CaMgZn2Se4 (Imm2)

This crystal was built from MgSe (P42/mnm) by making a 1 + 1 superlattice of Mg and Zn (001) planes, then replacing 50% of the Mg by Ca in an ordered pattern, then rearranging the Zn and Mg atoms into a pattern of space group Imm2.

Method
We optimised the atoms and lattice with plane-wave HSE06 in VASP, keeping the symmetry. For comparison we relaxed it with r2SCAN (VASP) and the machine-learned potential MACE-MPA-0.

Computing times, on virtual CPUs of a shared Intel Xeon server
Method | k-points | One run
HSE06 (VASP) | 2×2×2 | not given
r2SCAN (VASP) | 4×4×4 | not given
GLLB-SC (GPAW) | 4×4×4 | 6.6 min on 2 CPUs
DD-r2SCANH (VASP) | 2×2×2 | not given
MACE-MPA-0 | n/a | under 1 s on 1 CPU
One run is the wall time to compute the 16-atom cell from scratch, at fixed geometry with those k-points, plus any analysis of its bands, orbitals and charges, which differs between methods. One run of DD-r2SCANH (VASP) leaves out the run for its permittivity. Semilocal runs correct the energies, forces and stresses of HSE06 (VASP) for a coarse k-mesh, and a single run's time leaves them out.

The HSE06 k-mesh is coarse, which can put its gap about 0.05 eV off.

Properties
Method | Band gap (eV) | Formation energy (eV/atom) | Volume per atom (Å³) | Harmonic-mean electron mass (m_e)
HSE06 | 2.65 | −1.192 | 27.95 | n/a
r2SCAN | 2.18 | −1.201 | 27.63 | 0.194
MACE-MPA-0 | n/a | −1.047 | 28.75 | n/a

In HSE06 the valence edge is mainly Se p; the conduction edge is mainly Zn s and Se s. LDA in the program GPAW disagrees on the band gap, giving 1.40 eV. Local-orbital PBEsol in the program GPAW disagrees on the band gap, giving 1.51 eV.

Stability
At 0 K, MACE-MPA-0 finds it unstable against strain. In HSE06 another ordering, of space group Pm, lies 8 meV/atom lower.

Structure
data_CaMgZn2Se4
_symmetry_space_group_name_H-M 'Imm2'
_symmetry_Int_Tables_number 44
_cell_length_a 8.46
_cell_length_b 10.135
_cell_length_c 10.43
_cell_angle_alpha 90
_cell_angle_beta 90
_cell_angle_gamma 90
loop_
_atom_site_label
_atom_site_fract_x
_atom_site_fract_y
_atom_site_fract_z
Zn1 0 0.1718 0.9941
Mg1 0 0.3284 0.4922
Ca1 0.2502 0 0.3278
Zn2 0.2507 0 0.6752
Se1 0.5 0 0.1654
Se2 0 0 0.1595
Se3 0 0.5 0.3028
Se4 0 0 0.8092
Se5 0.2446 0.3057 0.0211